Computed properties of Ba2AuSb (P4/mmm)

This crystal was modelled from Ba2AuSb (Fm-3m) by relaxing it anew from a structure of space group P4/mmm.

VASP relaxed the cell in r2SCAN, with PBE PAW potentials (Sb, Ba_sv_GW, Au), a 520 eV cutoff, Gaussian smearing of 0.1 eV. That geometry also served for the hybrid HSE06 (VASP). A copy was also relaxed with PBEsol (Quantum ESPRESSO) and the machine-learned potential PET-OMat-S.

Computing times, on virtual CPUs of a shared Intel Xeon server
Method | k-points | One run
r2SCAN (VASP) | 7×7×10 | not given
r2SCAN (GPAW) | 7×7×10 | 2.2 min on 6 CPUs
PBEsol (Quantum ESPRESSO) | 7×7×10 | not given
HSE06 (VASP) | 6×6×10 | not given
PET-OMat-S | n/a | under 1 s on 1 CPU
One run is the wall time to compute the 4-atom cell from scratch, at fixed geometry with those k-points, plus any analysis of its bands, orbitals and charges, which differs between methods. HSE06 (VASP) takes its exact exchange from every second k-point along each axis.

The Fermi velocity is from interpolated bands, which at times puts it 10 to 20% too low. HSE06 tends to make a metal's bands too wide and its moments too large, so a GGA is often nearer to measurement. The density of states is a broadened average over interpolated bands, and can be 20% or more from the value at the Fermi level itself.

The crystal is tetragonal (P4/mmm). Its primitive cell in extended XYZ format, in Å:
4
Lattice="5.8013 0 0 0 5.8013 0 0 0 4.2064" pbc="T T T"
Sb 2.901 2.901 0
Ba 0 2.901 2.103
Ba 2.901 0 2.103
Au 0 0 0

At 0 K, PET-OMat-S finds no imaginary vibration in a supercell of 64 atoms. In r2SCAN another structure, of space group Fm-3m, lies 99 meV/atom lower.

Property | r2SCAN | HSE06 | PBEsol | PET-OMat-S
Formation energy (eV/atom) | −1.020 | n/a | −0.828 | −0.849
Volume per atom (Å³) | 35.39 | n/a | 33.52 | 36.33
Bulk modulus (GPa) | n/a | n/a | n/a | 30
Density of states at E_F (states/eV per atom) | 0.30 | 0.23 | 0.34 | n/a
Mean Fermi velocity (10⁵ m/s) | 5.2 | 7.1 | 5.0 | n/a

It has no band gap in r2SCAN. It has none in HSE06 either.